Crystal record: InScS2 (P2)

This crystal was derived from InBiS2 (P2) by replacing Bi by Sc.

The geometry is from PBEsol (VASP, 450 eV cutoff) under symmetry constraints. Single-point runs followed with the hybrid HSE06 (VASP). Values from the machine-learned potential PET-MAD-S 1.6 follow a separate relaxation.

Computing times, on virtual CPUs of a shared Intel Xeon server
Method | k-points | One run
PBEsol (VASP) | 6×10×5 | not given
r2SCAN (GPAW) | 6×10×5 | 7 min on 8 CPUs
HSE06 (VASP) | 3×6×3 | not given
PET-MAD-S 1.6 | n/a | under 1 s on 1 CPU
One run is the wall time to compute the 8-atom cell from scratch, at fixed geometry with those k-points, plus any analysis of its bands, orbitals and charges, which differs between methods.

An atom moved by 1.3 Å as the cell relaxed, so its bonds may not be those that it was built with. The cell's proportions changed by 62% as it relaxed. A machine-learned potential finds that this structure, once disturbed, distorts and gains at least 22 meV per atom. The formation energy's elemental references include the S8 molecule.

Method | Band gap (eV) | Formation energy (eV/atom) | Volume per atom (Å³)
PBEsol | 0.00 | −1.108 | 21.64
HSE06 | 0.31 | n/a | n/a
PET-MAD-S 1.6 | n/a | −1.262 | 23.06

It has no band gap in PBEsol.

At 0 K, PET-MAD-S 1.6 finds it unstable against strain.

data_InScS2
_symmetry_space_group_name_H-M 'P2'
_symmetry_Int_Tables_number 3
_cell_length_a 7.248
_cell_length_b 3.363
_cell_length_c 7.402
_cell_angle_alpha 90
_cell_angle_beta 106.37
_cell_angle_gamma 90
loop_
_atom_site_label
_atom_site_fract_x
_atom_site_fract_y
_atom_site_fract_z
S1 0.69 0.5009 0.1533
S2 0.2752 0.4955 0.3304
In1 0 0.4306 0
In2 0 0.8701 0.5
Sc1 0.4003 0.9937 0.1506